Relaxed structures: GaBP2

Biaxial strain was applied to GaBP2 in the (0001) plane. Positive strain is tensile. Indices refer to the conventional cell of the ordered crystal (R3m). On the cubic axes of the simpler crystal in which B and Ga aren't told apart, (0001) is of the type {111}. The atoms and the rest of the lattice relaxed, so that the only stress is the imposed one.

GaBP2 (R3m), relaxed in PBE+D3(BJ) (Quantum ESPRESSO):
{"group": "R3m", "cell": {"a": 3.506, "c": 17.607}, "sites": [["B", "3a", 0, 0, 0.0602], ["Ga", "3a", 0, 0, 0.5602], ["P", "3a", 0, 0, 0.4275], ["P", "3a", 0, 0, 0.9494]]}

GaBP2 (R3m), +1% biaxial strain in the (0001) plane, relaxed in PBE+D3(BJ) (Quantum ESPRESSO):
{"group": "R3m", "cell": {"a": 3.542, "c": 17.549}, "sites": [["B", "3a", 0, 0, 0.0602], ["Ga", "3a", 0, 0, 0.5607], ["P", "3a", 0, 0, 0.4275], ["P", "3a", 0, 0, 0.9489]]}

GaBP2 (R3m), +2% biaxial strain in the (0001) plane, relaxed in PBE+D3(BJ) (Quantum ESPRESSO):
{"group": "R3m", "cell": {"a": 3.577, "c": 17.494}, "sites": [["B", "3a", 0, 0, 0.0601], ["Ga", "3a", 0, 0, 0.5612], ["P", "3a", 0, 0, 0.4275], ["P", "3a", 0, 0, 0.9485]]}

GaBP2 (R3m), +3% biaxial strain in the (0001) plane, relaxed in PBE+D3(BJ) (Quantum ESPRESSO):
{"group": "R3m", "cell": {"a": 3.612, "c": 17.439}, "sites": [["B", "3a", 0, 0, 0.94], ["Ga", "3a", 0, 0, 0.4383], ["P", "3a", 0, 0, 0.052], ["P", "3a", 0, 0, 0.5725]]}

GaBP2 (R3m), +3% biaxial strain in the (0001) plane, other dimensions held, relaxed in PBE+D3(BJ) (Quantum ESPRESSO):
{"group": "R3m", "cell": {"a": 3.612, "c": 17.607}, "sites": [["B", "3a", 0, 0, 0.9403], ["Ga", "3a", 0, 0, 0.4384], ["P", "3a", 0, 0, 0.0517], ["P", "3a", 0, 0, 0.5724]]}
